Relaxed structures from a DFT study of N on Sb's site in GaSb (F-43m)

They can include metastable forms and reference structures, such as a clean host or a free molecule. Learned potentials proposed many of the starting structures, and made any amorphous part.

A periodic cell (Ga27NSb26, charge -1, net moment 1 μB), relaxed in HSE06:
54
Lattice="9.157 0 -9.157 0 9.157 -9.157 9.157 9.157 0" pbc="T T T"
Ga 9.473 9.45 -17.994
Ga 11.9 11.842 -18.016
N 10.68 10.667 -16.794
Sb 13.65 13.656 -16.846
Sb 16.868 16.874 -16.781
Ga 11.878 9.453 -15.6
Ga 9.448 11.846 -15.576
Ga 15.23 12.224 -15.276
Ga 12.204 15.214 -15.268
Ga 9.146 6.107 -15.249
Ga 6.111 9.15 -15.241
Sb 10.682 7.717 -13.824
Sb 7.693 10.708 -13.806
Sb 13.643 10.675 -13.832
Sb 10.622 13.66 -13.825
Sb 16.782 13.72 -13.737
Sb 13.722 16.766 -13.747
Ga 12.195 12.226 -12.25
Ga 9.166 3.072 -12.181
Ga 12.202 6.124 -12.221
Ga 3.075 9.148 -12.196
Ga 9.132 9.145 -12.23
Ga 15.26 9.194 -12.212
Ga 15.258 15.251 -12.215
Sb 7.636 7.609 -10.683
Sb 13.733 7.654 -10.689
Sb 10.675 10.684 -10.706
Sb 7.63 13.747 -10.684
Sb 13.732 13.72 -10.694
Sb 10.736 4.502 -10.602
Sb 4.514 10.707 -10.616
Sb 16.873 10.683 -10.596
Sb 10.686 16.872 -10.602
Ga 6.127 3.07 -9.151
Ga 3.066 6.106 -9.171
Ga 9.157 6.058 -9.161
Ga 15.267 6.127 -9.153
Ga 6.094 9.145 -9.182
Ga 12.195 9.167 -9.155
Ga 9.158 12.203 -9.161
Sb 7.71 4.501 -7.586
Sb 10.68 7.619 -7.636
Sb 4.494 7.718 -7.638
Sb 7.616 10.684 -7.639
Sb 13.743 10.684 -7.632
Sb 10.68 13.745 -7.636
Ga 6.094 6.124 -6.116
Ga 9.165 9.166 -6.116
Ga 12.202 12.201 -6.109
Sb 4.571 4.589 -4.588
Sb 7.625 7.654 -4.583
Sb 10.683 10.683 -4.564
Ga 6.1 3.056 -3.057
Ga 9.159 6.128 -3.048

A periodic cell (Ga27NSb26, charge -2), relaxed in HSE06:
54
Lattice="9.157 0 -9.157 0 9.157 -9.157 9.157 9.157 0" pbc="T T T"
Ga 15.286 15.288 -18.291
Ga 9.503 9.435 -17.964
Ga 11.901 11.787 -18.003
Sb 13.647 13.649 -16.886
N 10.693 10.636 -16.778
Sb 16.877 16.875 -16.783
Ga 11.871 9.437 -15.605
Ga 9.466 11.788 -15.574
Ga 15.21 12.233 -15.274
Ga 12.213 15.18 -15.261
Ga 9.151 6.117 -15.229
Ga 6.138 9.15 -15.214
Sb 10.708 7.722 -13.808
Sb 13.649 10.644 -13.83
Sb 7.704 10.739 -13.787
Sb 10.587 13.651 -13.827
Sb 16.792 13.702 -13.725
Sb 13.726 16.755 -13.744
Ga 12.203 12.233 -12.27
Ga 12.193 6.123 -12.217
Ga 9.132 9.146 -12.228
Ga 3.103 9.151 -12.17
Ga 15.273 9.205 -12.199
Ga 6.112 12.204 -12.206
Ga 15.27 15.244 -12.203
Ga 9.186 15.29 -12.19
Ga 9.185 3.079 -12.137
Sb 7.658 7.596 -10.662
Sb 13.743 7.648 -10.682
Sb 10.69 10.688 -10.706
Sb 13.745 13.702 -10.681
Sb 7.64 13.753 -10.68
Sb 10.793 4.494 -10.573
Sb 4.534 10.74 -10.609
Sb 16.892 10.654 -10.575
Sb 10.686 16.875 -10.591
Ga 3.088 6.118 -9.164
Ga 6.095 9.147 -9.185
Ga 9.166 12.206 -9.154
Ga 6.171 3.078 -9.128
Ga 9.173 6.025 -9.143
Ga 12.21 9.167 -9.144
Sb 10.694 7.607 -7.624
Sb 4.513 7.725 -7.611
Sb 7.617 10.687 -7.627
Sb 13.768 10.685 -7.619
Sb 10.691 13.755 -7.625
Sb 7.74 4.493 -7.525
Ga 3.058 3.047 -6.096
Ga 6.097 6.124 -6.121
Ga 9.176 9.167 -6.103
Sb 4.584 4.594 -4.573
Sb 7.633 7.65 -4.572
Sb 10.696 10.685 -4.54

A periodic cell (Ga27NSb26, charge -4), relaxed in HSE06:
54
Lattice="9.157 0 -9.157 0 9.157 -9.157 9.157 9.157 0" pbc="T T T"
Ga 15.281 15.259 -18.25
Ga 11.888 12.127 -17.99
Ga 9.79 9.48 -17.681
Sb 16.855 16.866 -16.853
N 10.698 11.22 -16.776
Sb 13.71 13.661 -16.789
Ga 11.62 9.491 -15.856
Ga 9.488 12.128 -15.585
Ga 9.113 6.15 -15.214
Ga 6.167 9.109 -15.246
Ga 15.174 12.108 -15.198
Ga 12.249 15.216 -15.226
Sb 13.568 10.422 -13.911
Sb 7.75 10.749 -13.852
Sb 10.755 7.71 -13.802
Sb 10.691 13.662 -13.76
Sb 16.796 13.639 -13.733
Sb 13.767 16.777 -13.706
Ga 9.149 9.115 -12.271
Ga 12.282 12.106 -12.302
Ga 12.16 6.112 -12.22
Ga 15.285 9.231 -12.19
Ga 6.111 12.144 -12.204
Ga 15.268 15.169 -12.204
Ga 9.229 15.258 -12.189
Ga 3.072 9.106 -12.143
Ga 18.262 12.115 -12.1
Sb 7.61 7.626 -10.707
Sb 13.762 7.611 -10.694
Sb 10.686 10.664 -10.711
Sb 13.742 13.639 -10.674
Sb 7.633 13.732 -10.685
Sb 10.691 4.524 -10.644
Sb 4.469 10.747 -10.561
Sb 10.627 16.86 -10.61
Sb 16.988 10.436 -10.478
Ga 3.11 6.149 -9.194
Ga 9.135 6.078 -9.18
Ga 6.051 9.114 -9.161
Ga 12.229 9.139 -9.161
Ga 15.372 12.117 -9.203
Ga 9.179 12.207 -9.143
Sb 7.677 4.523 -7.619
Sb 10.695 7.596 -7.622
Sb 4.52 7.712 -7.551
Sb 7.613 10.666 -7.632
Sb 13.772 10.671 -7.619
Sb 10.69 13.789 -7.625
Ga 6.099 6.109 -6.15
Ga 9.158 9.139 -6.085
Ga 12.203 12.209 -6.106
Sb 4.591 4.579 -4.566
Sb 7.628 7.609 -4.55
Sb 10.695 10.668 -4.536

A periodic cell (Ga27NSb26, charge -3, net moment 1 μB), relaxed in HSE06:
54
Lattice="9.157 0 -9.157 0 9.157 -9.157 9.157 9.157 0" pbc="T T T"
Ga 15.282 15.27 -18.261
Ga 11.903 11.869 -18.002
Ga 9.576 9.478 -17.895
Sb 13.649 13.629 -16.857
N 10.698 10.798 -16.777
Sb 16.861 16.893 -16.828
Ga 11.813 9.469 -15.673
Ga 9.47 11.871 -15.579
Ga 15.208 12.203 -15.252
Ga 12.224 15.178 -15.258
Ga 9.141 6.162 -15.237
Ga 6.143 9.14 -15.231
Sb 10.735 7.738 -13.808
Sb 13.645 10.594 -13.842
Sb 7.715 10.738 -13.807
Sb 10.627 13.632 -13.829
Sb 16.803 13.706 -13.742
Sb 13.737 16.758 -13.74
Ga 12.235 12.202 -12.276
Ga 12.171 6.117 -12.221
Ga 3.095 9.141 -12.171
Ga 9.144 9.142 -12.239
Ga 15.277 9.194 -12.204
Ga 6.116 12.199 -12.207
Ga 15.274 15.226 -12.207
Ga 9.221 15.273 -12.196
Ga 9.157 3.051 -12.14
Sb 7.652 7.603 -10.675
Sb 13.753 7.627 -10.687
Sb 10.694 10.687 -10.704
Sb 13.738 13.707 -10.676
Sb 7.643 13.759 -10.681
Sb 10.765 4.483 -10.586
Sb 16.901 10.603 -10.572
Sb 4.521 10.741 -10.602
Sb 10.654 16.893 -10.61
Ga 6.179 3.053 -9.162
Ga 9.17 6.031 -9.157
Ga 3.092 6.166 -9.176
Ga 6.091 9.141 -9.181
Ga 12.223 9.156 -9.155
Ga 9.179 12.222 -9.149
Sb 7.74 4.486 -7.559
Sb 10.697 7.602 -7.627
Sb 4.526 7.742 -7.584
Sb 7.625 10.687 -7.631
Sb 13.767 10.69 -7.625
Sb 10.697 13.79 -7.628
Ga 3.056 3.064 -6.104
Ga 6.103 6.114 -6.15
Ga 9.172 9.157 -6.098
Sb 4.59 4.602 -4.573
Sb 7.638 7.628 -4.57
Sb 10.698 10.687 -4.547

A periodic cell (Ga27NSb26), relaxed in DD-RSH-CAM:
54
Lattice="9.157 0 -9.157 0 9.157 -9.157 9.157 9.157 0" pbc="T T T"
Ga 9.468 9.463 -18.002
Ga 11.912 11.891 -18.011
N 10.685 10.69 -16.786
Sb 13.663 13.662 -16.814
Sb 16.88 16.875 -16.781
Ga 11.903 9.462 -15.572
Ga 9.455 11.894 -15.565
Ga 9.152 6.103 -15.252
Ga 6.112 9.148 -15.252
Ga 15.249 12.222 -15.262
Ga 12.211 15.232 -15.257
Sb 10.687 7.713 -13.825
Sb 7.705 10.694 -13.815
Sb 13.655 10.685 -13.819
Sb 10.649 13.665 -13.81
Sb 16.786 13.734 -13.733
Sb 13.732 16.779 -13.74
Ga 9.161 3.067 -12.194
Ga 6.106 6.105 -12.21
Ga 12.222 6.12 -12.209
Ga 3.066 9.146 -12.198
Ga 9.148 9.145 -12.224
Ga 15.265 9.176 -12.209
Ga 12.207 12.223 -12.229
Sb 7.636 7.623 -10.683
Sb 13.733 7.657 -10.676
Sb 10.682 10.684 -10.701
Sb 7.64 13.742 -10.673
Sb 13.737 13.734 -10.69
Sb 10.717 4.504 -10.611
Sb 4.505 10.693 -10.605
Sb 16.874 10.688 -10.598
Sb 10.688 16.874 -10.593
Ga 6.117 3.064 -9.159
Ga 3.062 6.103 -9.164
Ga 9.157 6.074 -9.165
Ga 15.264 6.121 -9.157
Ga 6.101 9.147 -9.168
Ga 9.166 12.198 -9.152
Ga 12.194 9.168 -9.145
Sb 7.704 4.503 -7.609
Sb 10.683 7.614 -7.633
Sb 4.491 7.717 -7.635
Sb 7.621 10.685 -7.632
Sb 13.747 10.684 -7.632
Sb 10.684 13.742 -7.631
Ga 6.109 6.12 -6.104
Ga 9.175 9.168 -6.119
Ga 12.204 12.197 -6.109
Sb 4.574 4.582 -4.589
Sb 7.638 7.657 -4.586
Sb 10.685 10.684 -4.564
Ga 6.108 3.063 -3.05
Ga 9.152 6.124 -3.05

A periodic cell (Ga27NSb26, charge -1, net moment 1 μB), relaxed in DD-RSH-CAM:
54
Lattice="9.157 0 -9.157 0 9.157 -9.157 9.157 9.157 0" pbc="T T T"
Ga 9.477 9.454 -17.991
Ga 11.896 11.838 -18.011
Sb 13.646 13.653 -16.86
N 10.68 10.666 -16.793
Sb 16.873 16.878 -16.791
Ga 11.874 9.457 -15.603
Ga 9.453 11.842 -15.581
Ga 15.222 12.226 -15.277
Ga 12.203 15.205 -15.268
Ga 9.145 6.11 -15.248
Ga 6.115 9.15 -15.241
Sb 10.693 7.721 -13.828
Sb 7.696 10.719 -13.809
Sb 13.64 10.664 -13.836
Sb 10.607 13.656 -13.829
Sb 16.782 13.717 -13.738
Sb 13.72 16.766 -13.75
Ga 12.194 12.227 -12.258
Ga 9.167 3.073 -12.173
Ga 12.2 6.126 -12.221
Ga 3.076 9.148 -12.192
Ga 9.132 9.145 -12.235
Ga 15.26 9.198 -12.212
Ga 15.258 15.251 -12.215
Sb 7.638 7.608 -10.681
Sb 13.734 7.655 -10.689
Sb 10.677 10.685 -10.71
Sb 7.631 13.748 -10.683
Sb 13.731 13.717 -10.694
Sb 10.751 4.498 -10.598
Sb 4.51 10.717 -10.613
Sb 16.877 10.672 -10.592
Sb 10.676 16.875 -10.598
Ga 6.134 3.071 -9.151
Ga 9.158 6.05 -9.16
Ga 3.067 6.11 -9.171
Ga 15.268 6.128 -9.151
Ga 6.09 9.145 -9.182
Ga 12.195 9.167 -9.154
Ga 9.159 12.202 -9.16
Sb 7.713 4.497 -7.572
Sb 10.68 7.614 -7.636
Sb 4.49 7.722 -7.627
Sb 7.613 10.685 -7.638
Sb 13.747 10.684 -7.634
Sb 10.68 13.748 -7.636
Ga 6.094 6.125 -6.119
Ga 9.165 9.167 -6.117
Ga 12.201 12.2 -6.11
Sb 4.57 4.59 -4.589
Sb 7.625 7.654 -4.583
Sb 10.682 10.683 -4.56
Ga 6.1 3.057 -3.057
Ga 9.161 6.129 -3.048

A periodic cell (Ga27NSb26, charge -2), relaxed in DD-RSH-CAM:
54
Lattice="9.157 0 -9.157 0 9.157 -9.157 9.157 9.157 0" pbc="T T T"
Ga 15.286 15.289 -18.288
Ga 9.507 9.44 -17.96
Ga 11.898 11.783 -17.998
Sb 13.642 13.645 -16.902
N 10.693 10.636 -16.778
Sb 16.881 16.879 -16.794
Ga 11.868 9.441 -15.609
Ga 9.471 11.785 -15.578
Ga 15.202 12.234 -15.275
Ga 12.212 15.172 -15.263
Ga 9.149 6.121 -15.228
Ga 6.142 9.15 -15.214
Sb 10.718 7.726 -13.813
Sb 13.645 10.632 -13.834
Sb 7.707 10.749 -13.791
Sb 10.571 13.647 -13.832
Sb 16.793 13.697 -13.726
Sb 13.723 16.754 -13.746
Ga 12.201 12.235 -12.278
Ga 12.191 6.125 -12.216
Ga 9.133 9.146 -12.231
Ga 3.103 9.151 -12.166
Ga 15.273 9.209 -12.199
Ga 6.112 12.206 -12.206
Ga 15.269 15.243 -12.203
Ga 9.189 15.292 -12.19
Ga 9.186 3.08 -12.129
Sb 7.66 7.594 -10.661
Sb 13.745 7.649 -10.684
Sb 10.692 10.689 -10.71
Sb 13.745 13.698 -10.68
Sb 7.641 13.755 -10.679
Sb 10.808 4.49 -10.568
Sb 16.896 10.642 -10.571
Sb 4.53 10.751 -10.605
Sb 10.676 16.879 -10.587
Ga 3.088 6.122 -9.165
Ga 6.092 9.147 -9.185
Ga 9.167 12.205 -9.153
Ga 6.179 3.078 -9.127
Ga 9.175 6.017 -9.141
Ga 12.211 9.167 -9.145
Sb 10.694 7.604 -7.623
Sb 4.508 7.729 -7.601
Sb 7.614 10.688 -7.625
Sb 13.771 10.685 -7.62
Sb 10.691 13.758 -7.625
Sb 7.745 4.488 -7.51
Ga 3.057 3.046 -6.097
Ga 6.097 6.125 -6.124
Ga 9.176 9.167 -6.102
Sb 4.583 4.596 -4.574
Sb 7.632 7.65 -4.571
Sb 10.694 10.686 -4.536

A periodic cell (Ga27NSb26, charge -4), relaxed in DD-RSH-CAM:
54
Lattice="9.157 0 -9.157 0 9.157 -9.157 9.157 9.157 0" pbc="T T T"
Ga 15.283 15.258 -18.247
Ga 11.879 12.117 -17.983
Ga 9.783 9.489 -17.687
Sb 16.864 16.875 -16.861
N 10.695 11.211 -16.778
Sb 13.707 13.656 -16.791
Ga 11.619 9.499 -15.856
Ga 9.494 12.117 -15.593
Ga 9.114 6.153 -15.214
Ga 6.169 9.114 -15.249
Ga 15.174 12.101 -15.202
Ga 12.249 15.218 -15.226
Sb 13.558 10.412 -13.923
Sb 7.76 10.755 -13.861
Sb 10.764 7.719 -13.811
Sb 10.688 13.657 -13.762
Sb 16.794 13.634 -13.731
Sb 13.768 16.78 -13.705
Ga 9.154 9.119 -12.271
Ga 12.279 12.099 -12.301
Ga 12.157 6.111 -12.222
Ga 15.284 9.241 -12.19
Ga 6.111 12.127 -12.204
Ga 15.27 15.17 -12.203
Ga 9.232 15.258 -12.187
Ga 3.07 9.111 -12.141
Ga 18.267 12.109 -12.102
Sb 7.61 7.63 -10.706
Sb 13.767 7.606 -10.698
Sb 10.681 10.664 -10.701
Sb 13.744 13.634 -10.676
Sb 7.625 13.732 -10.692
Sb 10.695 4.519 -10.642
Sb 4.46 10.753 -10.551
Sb 10.62 16.869 -10.601
Sb 16.998 10.429 -10.468
Ga 9.136 6.08 -9.179
Ga 3.111 6.152 -9.193
Ga 6.051 9.119 -9.157
Ga 12.231 9.136 -9.162
Ga 15.369 12.11 -9.198
Ga 9.177 12.217 -9.145
Sb 7.678 4.519 -7.616
Sb 10.695 7.599 -7.621
Sb 7.623 10.666 -7.635
Sb 13.762 10.671 -7.614
Sb 10.689 13.794 -7.626
Sb 4.511 7.723 -7.543
Ga 6.097 6.108 -6.153
Ga 3.048 3.063 -6.105
Ga 9.157 9.135 -6.083
Sb 4.599 4.578 -4.558
Sb 7.623 7.605 -4.545
Sb 10.701 10.668 -4.546

A periodic cell (Ga27NSb26, charge -3, net moment 1 μB), relaxed in DD-RSH-CAM:
54
Lattice="9.157 0 -9.157 0 9.157 -9.157 9.157 9.157 0" pbc="T T T"
Ga 15.282 15.272 -18.259
Ga 11.899 11.862 -17.998
Ga 9.579 9.478 -17.891
Sb 13.647 13.624 -16.872
N 10.698 10.794 -16.778
Sb 16.865 16.9 -16.838
Ga 11.809 9.47 -15.677
Ga 9.474 11.865 -15.582
Ga 15.201 12.202 -15.251
Ga 12.224 15.17 -15.259
Ga 9.141 6.17 -15.237
Ga 6.146 9.141 -15.231
Sb 10.745 7.744 -13.812
Sb 13.639 10.579 -13.849
Sb 7.718 10.75 -13.81
Sb 10.613 13.627 -13.829
Sb 16.805 13.702 -13.744
Sb 13.735 16.756 -13.742
Ga 12.236 12.201 -12.283
Ga 12.169 6.119 -12.22
Ga 3.095 9.141 -12.167
Ga 9.144 9.143 -12.243
Ga 15.277 9.199 -12.204
Ga 6.116 12.199 -12.207
Ga 15.274 15.223 -12.207
Ga 9.223 15.276 -12.196
Ga 9.156 3.05 -12.133
Sb 7.653 7.602 -10.674
Sb 13.755 7.628 -10.689
Sb 10.695 10.688 -10.707
Sb 13.736 13.704 -10.674
Sb 7.644 13.761 -10.68
Sb 10.778 4.479 -10.585
Sb 16.908 10.588 -10.565
Sb 4.518 10.752 -10.599
Sb 10.643 16.9 -10.605
Ga 6.185 3.052 -9.162
Ga 9.171 6.024 -9.156
Ga 3.093 6.173 -9.177
Ga 6.088 9.142 -9.181
Ga 12.224 9.156 -9.155
Ga 9.18 12.222 -9.148
Sb 10.698 7.6 -7.626
Sb 4.522 7.748 -7.574
Sb 7.622 10.688 -7.63
Sb 13.77 10.691 -7.626
Sb 10.697 13.796 -7.628
Sb 7.741 4.481 -7.546
Ga 6.103 6.117 -6.152
Ga 3.054 3.064 -6.105
Ga 9.172 9.158 -6.098
Sb 4.589 4.604 -4.574
Sb 7.637 7.628 -4.568
Sb 10.697 10.688 -4.543
